Crystal record: RbLiTeCl6 (P312)

The starting structure is a calculated one from the Alexandria database (agm005089378).

Method
We optimised the atoms and lattice with plane-wave r2SCAN in our DFT code, keeping the symmetry. For comparison we relaxed it with the hybrid HSE06 (VASP) and PBEsol (our DFT code).

Computing times, on virtual CPUs of a shared AMD EPYC server
Method | k-points | One run
r2SCAN (our DFT code) | 5×5×4 | 57 s on 1 CPU
PBEsol (our DFT code) | 5×5×4 | 23 s on 1 CPU
r2SCAN+D3(BJ) (our DFT code) | 5×5×4 | 41 s on 1 CPU
HISS (our DFT code) | 3×3×2 | 72 s on 1 CPU
HSE06 (VASP) | 3×3×2 | not given
One run is the wall time to compute the 9-atom cell from scratch, at fixed geometry with those k-points, plus any analysis of its bands, orbitals and charges, which differs between methods. Semilocal runs correct the energies, forces and stresses of HISS (our DFT code) and HSE06 (VASP) for a coarse k-mesh, and a single run's time leaves them out.

Spin-orbit coupling is left out of the properties listed below, though the crystal holds Te. The HSE06 k-mesh is coarse, which can put its gap about 0.05 eV off.

Structure
The crystal is trigonal (P312). Its primitive cell in POSCAR format:
RbLiTeCl6
1.0
6.6443 0 0
-3.3222 5.7542 0
0 0 7.3589
Li Cl Rb Te
1 6 1 1
Direct
0.3333 0.6667 0.5
0.3688 0.002 0.6991
0.998 0.3668 0.6991
0.6332 0.6312 0.6991
0.998 0.6312 0.3009
0.6332 0.002 0.3009
0.3688 0.3668 0.3009
0 0 0
0.6667 0.3333 0.5

Properties
Band gap (eV): r2SCAN gives 3.36, HSE06 gives 3.95, PBEsol gives 3.08
Formation energy (eV/atom): r2SCAN gives −1.383, HSE06 gives −1.235, PBEsol gives −1.271
Volume per atom (Å³): r2SCAN gives 31.26, HSE06 gives 31.70, PBEsol gives 30.54
Mean static permittivity: r2SCAN gives 8.7, PBEsol gives 8.4
Bulk modulus (GPa): PBEsol gives 13
Harmonic-mean electron mass (m_e): r2SCAN gives 1.869, HSE06 gives 1.650, PBEsol gives 1.692

In r2SCAN the gap is nearly direct; the valence edge is mainly Cl p; the conduction edge is mainly Te p and Cl p. Local-orbital PBEsol+D3 in the program SIESTA disagrees on the harmonic-mean electron mass, giving 1.056 m_e. r2SCAN-L in the program VASP has no result, as it failed a test of convergence.

Stability
At 0 K, r2SCAN finds no imaginary vibration at the zone centre, though local-orbital PBEsol+D3 in the program SIESTA finds a vibration that is very soft or unstable.